Relaxed structures: W

Films of W with (001) faces were cut to different thicknesses. Each has the bulk's composition, and bare surfaces. The in-plane lattice was held at the bulk's, and all atoms relaxed.

The (001) surface of W (Pm-3n), 3.1 Å film, relaxed in PBEsol (VASP):
5
Lattice="5.0359 0 0 0 5.0359 0 0 0 15.518" pbc="T T F"
W 0 2.518 6.631
W 1.206 0 7.759
W 3.83 0 7.759
W 2.518 2.518 7.759
W 0 2.518 8.887

The (001) surface of W (Pm-3n), 5.7 Å film, relaxed in PBEsol (VASP):
9
Lattice="5.0359 0 0 0 5.0359 0 0 0 18.0359" pbc="T T F"
W 0 2.518 6.607
W 2.518 2.518 7.59
W 1.256 0 7.884
W 3.779 0 7.884
W 0 2.518 9.018
W 2.518 1.262 10.152
W 2.518 3.774 10.152
W 0 0 10.446
W 0 2.518 11.429

The (001) surface of W (Pm-3n), 8.2 Å film, relaxed in PBEsol (VASP):
13
Lattice="5.0359 0 0 0 5.0359 0 0 0 20.5539" pbc="T T F"
W 0 2.518 6.655
W 2.518 2.518 7.688
W 1.256 0 7.82
W 3.78 0 7.82
W 0 2.518 9.016
W 0 0 10.277
W 2.518 1.263 10.277
W 2.518 3.773 10.277
W 0 2.518 11.538
W 1.256 0 12.734
W 3.78 0 12.734
W 2.518 2.518 12.866
W 0 2.518 13.899
